Crystal record: Mn2Fe2CoNi (P4mm)

This crystal was derived from MnFeCo (I4mm; itself made from Fe by substitution) by making a 1 + 1 superlattice of Co and Ni (001) planes.

How was it computed?
Structure relaxed by PBEsol in the program VASP. Also run on that structure: r2SCAN (VASP). Relaxed separately: the machine-learned potential PET-OMat-S.

Computing times, on virtual CPUs of a shared server
Method | k-points | One run
PBEsol (VASP) | 14×14×5 | 2.2 min on 8 CPUs
r2SCAN (VASP) | 14×14×5 | 6.9 min on 4 CPUs
PET-OMat-S | n/a | under 1 s on 1 CPU
One run is the wall time to compute the 6-atom cell from scratch, at fixed geometry with those k-points, plus any analysis of its bands, orbitals and charges, which differs between methods.

The formation energy's elemental references include antiferromagnetic fcc Mn. Bulk Mn2Fe2CoNi (1 + 1 superlattice) was computed with parallel spins. At its relaxed geometry under PBEsol, one antiparallel start ends within 15 meV per magnetic atom, so the true order is left open.

What does the calculation predict?
Formation energy (eV/atom): PBEsol gives 0.116, PET-OMat-S gives 0.058
Spin moment per atom (μB): PBEsol gives 1.77, r2SCAN gives 2.40
Volume per atom (Å³): PBEsol gives 10.98, PET-OMat-S gives 11.67
Bulk modulus (GPa): PET-OMat-S gives 101

It has no band gap in PBEsol, and the states at the Fermi level are mainly Mn d and Fe d. The force field MEAM disagrees on the bulk modulus, giving 169 GPa. Local-orbital PBE in the program CP2K has no result, as it didn't converge within the allowed steps.

What is known of its stability?
At 0 K, PET-OMat-S finds no imaginary vibration in a supercell of 24 atoms. In PBEsol it is unstable against its elements.

Where are the atoms?
Tetragonal, P4mm (No. 99), with a = 2.774 Å, c = 8.560 Å
Mn 1a (0, 0, 0.003), 1b (1/2, 1/2, 0.493)
Fe 1a (0, 0, 0.344), 1b (1/2, 1/2, 0.825)
Ni 1b (1/2, 1/2, 0.170)
Co 1a (0, 0, 0.665)